Crystal record: Mn3Ni3Sn2 (P4mm)

This crystal was modelled from Mn3Co3Sn2 (P4mm; itself made from Fe3Sn by substitution) by replacing Co by Fe, then replacing Fe by Ni.

How was it computed?
The geometry is from PBEsol (VASP, 500 eV cutoff) under symmetry constraints. Single-point runs followed with all-electron LDA (VWN) (FLEUR). Values from the machine-learned potential PET-OMat-S follow a separate relaxation.

Computing times, on virtual CPUs of a shared server
Method | k-points | One run
PBEsol (VASP) | 9×9×5 | not given
LDA (VWN) (FLEUR) | 9×9×5 | 20 min on 2 CPUs
PET-OMat-S | n/a | under 1 s on 1 CPU
One run is the wall time to compute the 8-atom cell from scratch, at fixed geometry with those k-points, plus any analysis of its bands, orbitals and charges, which differs between methods.

The density of states is a broadened average over interpolated bands, and can be 20% or more from the value at the Fermi level itself. The formation energy's elemental references include antiferromagnetic fcc Mn. The spins were started parallel, and another order may lie lower.

What does the calculation predict?
Formation energy (eV/atom): PBEsol gives −0.040, PET-OMat-S gives −0.043
Spin moment per atom (μB): PBEsol gives 1.07, LDA (VWN) gives 1.03
Volume per atom (Å³): PBEsol gives 13.24, PET-OMat-S gives 13.82
Bulk modulus (GPa): PET-OMat-S gives 96
Density of states at E_F (states/eV per atom): PBEsol gives 0.69, LDA (VWN) gives 0.77

It has no band gap in PBEsol, and the states at the Fermi level are mainly Mn d and Ni d.

What is known of its stability?
At 0 K, PET-OMat-S finds no imaginary vibration in a supercell of 32 atoms.

Where are the atoms?
The crystal is tetragonal, P4mm (No. 99), with a = 3.760 Å, c = 7.492 Å. Its sites are Mn 2c (0, 1/2, 0.249), 1b (1/2, 1/2, 0.509); Ni 1b (1/2, 1/2, 0.003), 2c (0, 1/2, 0.749); Sn 1a (0, 0, 0.986), 1a (0, 0, 0.506).